Tetragonal CeSn from first principles

The starting structure is that of UPb (I4_1/amd), with Pb replaced by Sn and U replaced by Ce.

PBEsol: plane-wave DFT, gave the structure
HSE06: hybrid DFT, relaxed for itself
MACE-MPA-0: machine-learned potential, relaxed for itself
HSE03: hybrid DFT, relaxed for itself

Computing times, on virtual CPUs of a shared Intel Xeon server
Method | k-points | One run
PBEsol | 9×9×9 | 2.8 min on 2 CPUs
HSE06 | 7×7×7 | 8.5 min on 16 CPUs
HSE03 | 7×7×7 | 9.2 min on 16 CPUs
MACE-MPA-0 | n/a | under 1 s on 1 CPU
One run is the wall time to compute the 4-atom cell from scratch, at fixed geometry with those k-points, plus any analysis of its bands, orbitals and charges, which differs between methods.

A machine-learned potential finds that this structure, once disturbed, distorts and gains at least 19 meV per atom. The Fermi velocity is from interpolated bands, which at times puts it 10 to 20% too low. HSE06 tends to make a metal's bands too wide and its moments too large, so a GGA is often nearer to measurement. HSE03 tends to make a metal's bands too wide and its moments too large, so a GGA is often nearer to measurement. HSE03 is the screened hybrid HSE with about the range that was first printed for it, which is shorter than HSE06's. The density of states is a broadened average over interpolated bands, and can be 20% or more from the value at the Fermi level itself. The spins were started parallel, and another order may lie lower. A review of the runs doubts the formation energy, density of states, spin moment per atom and volume per atom from HSE06 and HSE03, as the run may have ended in a false, metastable or unconverged electronic or spin state.

Property | Method and value
Formation energy (eV/atom) | PBEsol gives −0.565, MACE-MPA-0 gives −0.567
Spin moment per atom (μB) | PBEsol gives 0.28, HSE06 gives 0.57, HSE03 gives 0.56
Volume per atom (Å³) | PBEsol gives 26.34, MACE-MPA-0 gives 27.19
Density of states at E_F (states/eV per atom) | PBEsol gives 3.50, HSE06 gives 1.21, HSE03 gives 1.64
Highest phonon at Γ (cm⁻¹) | PBEsol gives 149, MACE-MPA-0 gives 135
Mean Fermi velocity (10⁵ m/s) | PBEsol gives 1.1

It has no band gap in PBEsol, and the states at the Fermi level are mainly Ce f. It has none in HSE06 or HSE03 either.

At 0 K, PBEsol finds no imaginary vibration at the zone centre, though MACE-MPA-0 finds it unstable against strain.

The crystal is tetragonal (I41/amd). Its primitive cell in extended XYZ format, in Å:
4
Lattice="0 -4.5146 0 -4.5146 0 0 2.2573 -2.2573 -5.1697" pbc="T T T"
Sn -2.257 -2.257 0
Sn 0 -2.257 -2.585
Ce 0 0 0
Ce -2.257 -4.515 -2.585